Computed properties of Y6Zn4AlGa (C2/m)

Y6Zn4AlGa was built from Y3Zn2Ga (P-3m1) by replacing 50% of the Ga by Al in an ordered pattern.

Method
We optimised the atoms and lattice with plane-wave r2SCAN, keeping the symmetry. For comparison we relaxed it with the hybrid HSE06, PBEsol and the machine-learned potential SevenNet-0.

Computing times, on virtual CPUs of a shared AMD EPYC server
Method | k-points | One run
r2SCAN | 8×8×8 | 2.4 min on 2 CPUs
PBEsol | 8×8×8 | 79 s on 2 CPUs
r2SCAN+SOC | 8×8×8 | 90 s on 8 CPUs
HSE06 | 8×8×8 | 2 min on 16 CPUs
SevenNet-0 | n/a | under 1 s on 1 CPU
One run is the wall time to compute the 12-atom cell from scratch, at fixed geometry with those k-points, plus any analysis of its bands, orbitals and charges, which differs between methods.

HSE06 tends to make a metal's bands too wide and its moments too large, so a GGA is often nearer to measurement. The density of states is a broadened average over interpolated bands, and can be 20% or more from the value at the Fermi level itself.

Properties
Property | r2SCAN | HSE06 | PBEsol | SevenNet-0
Formation energy (eV/atom) | −0.469 | −0.475 | −0.424 | −0.443
Volume per atom (Å³) | 22.84 | 23.13 | 22.04 | 23.11
Bulk modulus (GPa) | n/a | n/a | 68 | 62
Density of states within 0.4 eV of E_F (states/eV per atom) | 0.67 | 0.57 | 0.79 | n/a
Shear modulus (GPa) | n/a | n/a | 39 | 20
Debye temperature from elasticity (K) | n/a | n/a | 311 | 227

It has no band gap in r2SCAN, and the states at the Fermi level are mainly Y d. It has none in HSE06 either.

Stability
At 0 K, r2SCAN finds no imaginary vibration at the zone centre.

Structure
The crystal is monoclinic (C2/m). Its primitive cell in POSCAR format:
Y6Zn4AlGa
1.0
5.0472 0 0
-2.5236 4.376 6.202
2.5236 -4.378 6.2035
Zn Al Ga Y
4 1 1 6
Direct
0.3276 0.751 0.0957
0.3395 0.2558 0.5768
0.6605 0.2442 0.9232
0.6724 0.749 0.4043
0 0.25 0.25
0 0.75 0.75
0.0035 0.0019 0.9948
0.9965 0.4981 0.5052
0.3366 0.5018 0.8286
0.3296 0.9952 0.3361
0.6704 0.5048 0.1639
0.6634 0.9982 0.6714